Relaxed structures: K4HgP2

The amount of Ba in strained K4HgP2 was varied, by putting it in place of one K atom (9-fold site) in cells of 28 and 7 atoms. In each cell the atoms and the lattice normal to the strained plane relaxed.

K4HgP2 (R-3m), under +0.8% of biaxial strain in the (0001) plane, relaxed in PBEsol (VASP):
{"group": "R-3m", "cell": {"a": 5.654, "c": 26.807}, "sites": [["Hg", "3a", 0, 0, 0], ["K", "6c", 0, 0, 0.2077], ["K", "6c", 0, 0, 0.391], ["P", "6c", 0, 0, 0.0891]]}

K4HgP2 (R-3m), under +0.8% of biaxial strain in the (0001) plane, relaxed in LAK (VASP):
{"group": "R-3m", "cell": {"a": 5.654, "c": 27.274}, "sites": [["Hg", "3a", 0, 0, 0], ["K", "6c", 0, 0, 0.2065], ["K", "6c", 0, 0, 0.3923], ["P", "6c", 0, 0, 0.089]]}

Ba substituting for K (9-fold site) in K4HgP2 (R-3m), under +0.8% of biaxial strain in the (0001) plane, 6.25% Ba, spin-polarized, relaxed in PBEsol (VASP):
{"group": "R3m", "cell": {"a": 11.308, "c": 27.005}, "sites": [["Ba", "3a", 0, 0, 0.1083], ["Hg", "3a", 0, 0, 0.5007], ["Hg", "9b", 0.1689, 0.3378, 0.8334], ["K", "3a", 0, 0, 0.2909], ["K", "3a", 0, 0, 0.7076], ["K", "3a", 0, 0, 0.8919], ["K", "9b", 0.1672, 0.3344, 0.4442], ["K", "9b", 0.1677, 0.3354, 0.6256], ["K", "9b", 0.1685, 0.3371, 0.2255], ["K", "9b", 0.1727, 0.3454, 0.0387], ["P", "3a", 0, 0, 0.4119], ["P", "3a", 0, 0, 0.5896], ["P", "9b", 0.1672, 0.3345, 0.9217], ["P", "9b", 0.1743, 0.3485, 0.744]]}

Ba substituting for K (9-fold site) in K4HgP2 (R-3m), under +0.8% of biaxial strain in the (0001) plane, 25% Ba, spin-polarized, relaxed in PBEsol (VASP):
7
Lattice="2.827 -4.8965 0 2.827 4.8965 0 -2.827 1.6322 9.2458" pbc="T T T"
Ba 2.827 -1.632 1.564
P 0 0 2.427
K 2.827 1.632 3.675
K 0 0 5.77
P 2.827 1.632 6.812
K 0 3.264 7.531
Hg 2.827 1.632 9.204

Ba substituting for K (9-fold site) in K4HgP2 (R-3m), under +0.8% of biaxial strain in the (0001) plane, 25% Ba, spin-polarized, relaxed in LAK (VASP):
7
Lattice="2.827 -4.8965 0 2.827 4.8965 0 -2.827 1.6322 9.4149" pbc="T T T"
Ba 2.827 -1.632 1.618
P 0 0 2.516
K 2.827 1.632 3.751
K 0 0 5.874
P 2.827 1.632 6.917
K 0 3.264 7.615
Hg 2.827 1.632 9.369
